Computed properties of Ga5PN3Sb (Imm2)

This crystal was derived from Al5PAs3Sb (Imm2; itself made from AlAs by substitution) by replacing Al by Ga, then replacing As by N.

Method
The DFT code relaxed the cell in r2SCAN, with the DFT code's soft PAW datasets, plane waves to 500 eV, Gaussian smearing of 0.1 eV. A copy was also relaxed with the hybrid HSE06 and the machine-learned potential PET-OMat-S.

Computing times, on virtual CPUs of a shared AMD EPYC server
Method | k-points | One run
r2SCAN | 8×8×8 | 2.6 min on 1 CPU
HSE06 | 8×8×8 | 73 s on 12 CPUs
PET-OMat-S | n/a | under 1 s on 1 CPU
One run is the wall time to compute the 10-atom cell from scratch, at fixed geometry with those k-points, plus any analysis of its bands, orbitals and charges, which differs between methods.

An atom moved by 0.8 Å as the cell relaxed, so its bonds may not be those that it was built with. A machine-learned potential finds that this structure, once disturbed, distorts and gains at least 69 meV per atom. The formation energy's elemental references include orthorhombic P. HSE06 tends to make a metal's bands too wide and its moments too large, so a GGA is often nearer to measurement. The density of states is a broadened average over interpolated bands, and can be 20% or more from the value at the Fermi level itself.

Structure
data_Ga5PN3Sb
_symmetry_space_group_name_H-M 'Imm2'
_symmetry_Int_Tables_number 44
_cell_length_a 3.503
_cell_length_b 3.561
_cell_length_c 25.283
_cell_angle_alpha 90
_cell_angle_beta 90
_cell_angle_gamma 90
loop_
_atom_site_label
_atom_site_fract_x
_atom_site_fract_y
_atom_site_fract_z
Ga1 0 0 0.9634
Ga2 0 0 0.3853
Ga3 0 0 0.8075
Ga4 0 0 0.2287
Ga5 0 0 0.6132
P1 0 0.5 0.1704
N1 0.5 0 0.4252
N2 0 0.5 0.3465
N3 0.5 0 0.2692
Sb1 0.5 0 0.0405

Properties
Method | Formation energy (eV/atom) | Volume per atom (Å³) | Density of states at E_F (states/eV per atom) | Highest phonon at Γ (cm⁻¹)
r2SCAN | −0.197 | 15.77 | 0.16 | 552
HSE06 | −0.128 | 15.76 | 0.12 | n/a
PET-OMat-S | −0.143 | 16.34 | n/a | 535

It has no band gap in r2SCAN. It has none in HSE06 either.

Stability
At 0 K, r2SCAN finds no imaginary vibration at the zone centre, though PET-OMat-S finds it unstable against strain.